Relaxed structures: LaO

The outermost plane of La on both faces of a (110) film of LaO was replaced by Nd, Er or Lu. The film has 16 atoms in its cell. They relaxed, at the in-plane lattice that an earlier step gave it.

A (110) film of LaO, about 10 Å thick, relaxed in PBEsol:
16
Lattice="6.4085 0 0 -2.1362 6.042 0 0 0 21.9263" pbc="T T F"
La 2.785 3.938 6.532
O 1.562 2.209 6.953
O 3.964 3.008 8.19
O 1.514 4.74 8.19
La 2.84 0.881 8.42
La -0.116 2.971 8.42
O 1.581 2.236 9.882
La 2.959 4.185 10.174
La 0.823 1.164 11.752
O 3.717 5.257 12.044
La 4.976 3.902 13.506
La 2.02 5.992 13.506
O 5.786 1.719 13.736
O -0.308 6.029 13.736
O 3.698 5.23 14.973
La 0.649 0.917 15.395

A (110) film of LaO, about 10 Å thick, relaxed in r2SCAN:
16
Lattice="6.4085 0 0 -2.1362 6.042 0 0 0 21.9263" pbc="T T F"
La 2.782 3.934 6.45
O 1.557 2.201 6.884
O 3.965 3.008 8.122
O 1.514 4.741 8.122
La 2.832 0.878 8.387
La -0.116 2.962 8.387
O 1.584 2.24 9.868
La 2.972 4.204 10.149
La 0.836 1.183 11.777
O 3.72 5.261 12.058
La 4.968 3.899 13.539
La 2.02 5.983 13.539
O 5.786 1.72 13.805
O -0.307 6.029 13.805
O 3.693 5.222 15.042
La 0.646 0.913 15.477

A (110) film of LaO, about 10 Å thick, with Nd for the outermost La, spin-polarized, relaxed in PBEsol:
16
Lattice="6.4085 0 0 -2.1362 6.042 0 0 0 21.8626" pbc="T T F"
Nd 2.768 3.914 6.545
O 1.539 2.177 6.942
O 3.975 3.017 8.16
O 1.519 4.753 8.16
La 2.839 0.893 8.389
La -0.105 2.974 8.389
O 1.588 2.246 9.869
La 2.965 4.194 10.115
La 0.829 1.173 11.747
O 3.725 5.267 11.993
La 4.975 3.914 13.473
La 2.031 5.995 13.473
O 5.792 1.732 13.702
O -0.297 6.038 13.702
O 3.675 5.198 14.92
Nd 0.632 0.893 15.318

A (110) film of LaO, about 10 Å thick, with Nd for the outermost La, spin-polarized, relaxed in r2SCAN:
16
Lattice="6.4085 0 0 -2.1362 6.042 0 0 0 21.8626" pbc="T T F"
Nd 2.77 3.917 6.427
O 1.529 2.162 6.89
O 3.975 3.023 8.116
O 1.525 4.756 8.116
La 2.84 0.897 8.347
La -0.101 2.977 8.347
O 1.582 2.238 9.85
La 2.969 4.199 10.091
La 0.833 1.178 11.772
O 3.719 5.259 12.012
La 4.976 3.919 13.516
La 2.036 5.998 13.516
O 1.839 0.002 13.747
O -0.611 1.735 13.747
O 3.665 5.183 14.972
Nd 0.633 0.896 15.436

A (110) film of LaO, about 10 Å thick, with Er for the outermost La, spin-polarized, relaxed in PBEsol:
16
Lattice="6.4085 0 0 -2.1362 6.042 0 0 0 21.8626" pbc="T T F"
Er 2.755 3.897 6.646
O 1.545 2.184 6.948
O 3.98 3.018 8.173
O 1.519 4.758 8.173
La 2.843 0.905 8.372
La -0.094 2.982 8.372
O 1.581 2.236 9.862
La 2.962 4.188 10.116
La 0.825 1.167 11.747
O 3.717 5.257 12
La 4.979 3.926 13.491
La 2.042 6.003 13.491
O 5.791 1.737 13.69
O -0.293 6.039 13.69
O 3.681 5.205 14.914
Er 0.619 0.876 15.216

A (110) film of LaO, about 10 Å thick, with Er for the outermost La, spin-polarized, relaxed in r2SCAN:
16
Lattice="6.4085 0 0 -2.1362 6.042 0 0 0 21.8626" pbc="T T F"
Er 2.776 3.926 6.594
O 1.568 2.218 6.86
O 3.964 3.025 8.118
O 1.531 4.746 8.118
La 2.834 0.894 8.309
La -0.102 2.97 8.309
O 1.567 2.215 9.815
La 2.952 4.174 10.131
La 0.816 1.153 11.731
O 3.703 5.236 12.048
La 4.97 3.915 13.553
La 2.034 5.991 13.553
O 1.828 0.004 13.745
O -0.605 1.725 13.745
O 3.704 5.239 15.003
Er 0.64 0.905 15.269

A (110) film of LaO, about 10 Å thick, with Lu for the outermost La, relaxed in PBEsol:
16
Lattice="6.4085 0 0 -2.1362 6.042 0 0 0 21.8626" pbc="T T F"
Lu 2.79 3.946 6.758
O 1.615 2.283 6.879
O 3.951 3.026 8.191
O 1.536 4.733 8.191
La 2.839 0.888 8.312
La -0.109 2.973 8.312
O 1.544 2.184 9.792
La 2.924 4.135 10.204
La 0.787 1.114 11.659
O 3.681 5.205 12.07
La 4.975 3.909 13.55
La 2.027 5.994 13.55
O 1.815 0.005 13.672
O -0.601 1.712 13.672
O 3.751 5.304 14.983
Lu 0.654 0.925 15.104

A (110) film of LaO, about 10 Å thick, with Lu for the outermost La, relaxed in r2SCAN:
16
Lattice="6.4085 0 0 -2.1362 6.042 0 0 0 21.8626" pbc="T T F"
Lu 2.801 3.961 6.704
O 1.621 2.293 6.802
O 3.949 3.025 8.137
O 1.536 4.732 8.137
La 2.827 0.882 8.264
La -0.111 2.959 8.264
O 1.539 2.176 9.769
La 2.927 4.14 10.189
La 0.791 1.119 11.674
O 3.675 5.197 12.094
La 4.963 3.903 13.598
La 2.026 5.98 13.598
O 1.813 0.004 13.726
O -0.6 1.711 13.726
O 3.757 5.314 15.061
Lu 0.664 0.94 15.158
